Relaxed structures: Hf3TiO8

In Hf3TiO8, every Hf atom was replaced by Si, Ge or Nb. Each began in the structure of Hf3TiO8, and the atoms and the lattice relaxed within its symmetry.

Si3TiO8 (P-43m), unstable to distortion according to a learned potential, relaxed in PBEsol (VASP):
{"group": "P-43m", "cell": {"a": 4.623}, "sites": [["O", "4e", 0.2275, 0.2275, 0.7725], ["O", "4e", 0.2914, 0.2914, 0.2914], ["Si", "3c", 0, 0.5, 0.5], ["Ti", "1a", 0, 0, 0]]}

Ge3TiO8 (P-43m), unstable to distortion according to a learned potential, relaxed in PBEsol (VASP):
{"group": "P-43m", "cell": {"a": 4.8}, "sites": [["Ge", "3c", 0, 0.5, 0.5], ["O", "4e", 0.2215, 0.2215, 0.7785], ["O", "4e", 0.2898, 0.2898, 0.2898], ["Ti", "1a", 0, 0, 0]]}

Nb3TiO8 (P-43m), held on the lattice of Hf3TiO8, relaxed in PBEsol (VASP):
{"group": "P-43m", "cell": {"a": 5.014}, "sites": [["Nb", "3c", 0, 0.5, 0.5], ["O", "4e", 0.2142, 0.2142, 0.7858], ["O", "4e", 0.3017, 0.3017, 0.3017], ["Ti", "1a", 0, 0, 0]]}
